Relaxed structures: HfTaSe3Te

One point defect at a time was put into HfTaSe3Te: Se vacancy (site 3 of 6); Te-on-Se antisite (site 4 of 6); Se vacancy (site 5 of 6). The perfect cell has 24 atoms. Its lattice was held, and the atoms relaxed.

A neutral Se vacancy (site 3 of 6) in HfTaSe3Te (Pm), 24-atom cell, relaxed in r2SCAN+D3(BJ):
23
Lattice="0 7.3012 0 -6.3362 3.6506 -0.0069 0.0136 3.6506 12.7766" pbc="T T T"
Hf -3.1 5.476 0.038
Ta -0.141 0.46 0.111
Ta -0.141 3.191 0.111
Hf -2.919 1.825 0.223
Se -0.933 5.476 1.431
Se -4.341 3.642 1.493
Se -4.341 7.31 1.493
Se -1.169 1.825 2.016
Se -2.043 3.654 4.67
Se -5.308 5.476 4.691
Se -2.043 7.297 4.67
Se -5.302 9.127 4.688
Hf -3.151 5.476 6.19
Ta -6.314 7.312 6.24
Hf -3.148 9.127 6.208
Ta -6.314 10.941 6.24
Te -1.022 5.476 8.095
Te -4.229 7.289 8.107
Te -1.012 9.127 8.096
Te -4.229 10.964 8.107
Se -5.259 9.127 11.113
Se -2.067 7.269 11.233
Se -2.067 10.984 11.233

A neutral Se vacancy (site 3 of 6) in HfTaSe3Te (Pm), 24-atom cell, relaxed in PBE+D3(BJ):
23
Lattice="0 7.2167 0 -6.2574 3.6083 -0.008 0.016 3.6083 12.4754" pbc="T T T"
Hf -3.112 5.412 0.016
Ta -0.137 0.403 0.109
Ta -0.137 3.206 0.109
Hf -2.89 1.804 0.18
Se -0.915 5.412 1.447
Se -4.269 3.595 1.547
Se -4.269 7.23 1.547
Se -1.125 1.804 1.996
Se -2.023 3.612 4.49
Se -5.242 5.412 4.509
Se -2.023 7.213 4.49
Se -5.236 9.021 4.506
Hf -3.114 5.412 6.048
Ta -6.237 7.229 6.089
Hf -3.107 9.021 6.073
Ta -6.237 10.812 6.089
Te -1.011 5.412 7.98
Te -4.179 7.199 7.995
Te -0.998 9.021 7.982
Te -4.179 10.842 7.995
Se -5.205 9.021 10.79
Se -2.024 7.2 10.875
Se -2.024 10.842 10.875

A neutral Te-on-Se antisite (site 4 of 6) in HfTaSe3Te (Pm), 24-atom cell, relaxed in r2SCAN+D3(BJ):
24
Lattice="0 7.3012 0 -6.3362 3.6506 -0.0069 0.0136 3.6506 12.7766" pbc="T T T"
Hf -3.168 5.474 0.046
Ta -6.333 7.301 0.018
Ta 0 7.301 0.046
Hf -3.168 9.128 0.046
Se -1.013 1.834 1.609
Se -4.273 3.651 1.639
Se -1.013 5.467 1.609
Se -4.282 7.301 1.624
Te -2.057 7.301 4.435
Se -2.048 3.651 4.697
Se -5.319 5.486 4.717
Se -5.319 9.117 4.717
Hf -3.182 5.449 6.24
Hf -3.182 9.153 6.24
Ta -6.325 7.301 6.269
Ta -6.304 10.952 6.274
Te -1.033 5.482 8.113
Te -4.24 7.301 8.131
Te -1.033 9.121 8.113
Te -4.241 10.952 8.157
Se -2.054 7.301 11.226
Se -5.298 9.122 11.237
Se -2.049 10.952 11.235
Se -5.298 12.782 11.237

A neutral Te-on-Se antisite (site 4 of 6) in HfTaSe3Te (Pm), 24-atom cell, relaxed in PBE+D3(BJ):
24
Lattice="0 7.2167 0 -6.2574 3.6083 -0.008 0.016 3.6083 12.4754" pbc="T T T"
Hf -3.131 5.41 0.041
Ta -6.256 7.217 0.007
Ta -0.002 7.217 0.039
Hf -3.131 9.023 0.041
Se -1 1.814 1.637
Se -1 5.403 1.637
Se -4.22 3.608 1.668
Se -4.23 7.217 1.652
Te -2.032 7.217 4.27
Se -2.021 3.608 4.513
Se -5.247 5.42 4.533
Se -5.247 9.013 4.533
Hf -3.139 5.385 6.1
Ta -6.243 7.217 6.12
Hf -3.139 9.048 6.1
Ta -6.223 10.825 6.128
Te -1.019 5.416 8
Te -4.183 7.217 8.017
Te -1.019 9.017 8
Te -4.185 10.825 8.043
Se -2.031 7.217 10.884
Se -5.231 9.016 10.895
Se -2.026 10.825 10.895
Se -5.231 12.634 10.895

A neutral Se vacancy (site 5 of 6) in HfTaSe3Te (Pm), 24-atom cell, relaxed in r2SCAN+D3(BJ):
23
Lattice="0 7.3012 0 -6.3362 3.6506 -0.0069 0.0136 3.6506 12.7766" pbc="T T T"
Ta -6.207 4.111 0.01
Ta -6.207 6.841 0.01
Hf -3.254 9.127 0.096
Se -4.272 3.683 1.672
Se -4.272 7.269 1.672
Se -1.076 1.825 1.782
Se -2.046 3.65 4.632
Se -2.046 7.302 4.632
Se -5.333 5.476 4.664
Se -5.328 9.127 4.667
Hf -3.159 5.476 6.139
Ta -6.324 7.301 6.232
Hf -3.166 9.127 6.159
Ta -6.324 10.952 6.232
Te -1.051 5.476 8.066
Te -4.229 7.285 8.072
Te -1.04 9.127 8.078
Te -4.229 10.968 8.072
Se -5.16 9.127 10.877
Se -1.998 7.31 11.412
Se -1.998 10.943 11.412
Se -5.401 12.777 11.466
Hf -3.42 9.127 12.686

A neutral Se vacancy (site 5 of 6) in HfTaSe3Te (Pm), 24-atom cell, relaxed in PBE+D3(BJ):
23
Lattice="0 7.2167 0 -6.2574 3.6083 -0.008 0.016 3.6083 12.4754" pbc="T T T"
Hf -3.165 9.021 0.094
Se -4.237 3.624 1.703
Se -4.237 7.201 1.703
Se -1.05 1.804 1.776
Se -2.016 3.605 4.464
Se -5.262 5.412 4.497
Se -2.016 7.22 4.464
Se -5.257 9.021 4.502
Hf -3.11 5.412 6.003
Hf -3.122 9.021 6.033
Ta -6.241 7.216 6.099
Ta -6.241 10.826 6.099
Te -1.037 5.412 7.966
Te -4.168 7.194 7.972
Te -1.023 9.021 7.98
Te -4.168 10.847 7.972
Se -5.122 9.021 10.569
Se -1.991 7.23 11.032
Se -1.991 10.811 11.032
Se -5.339 12.629 11.119
Hf -3.37 9.021 12.407
Ta -6.116 7.62 12.458
Ta -6.116 10.422 12.458
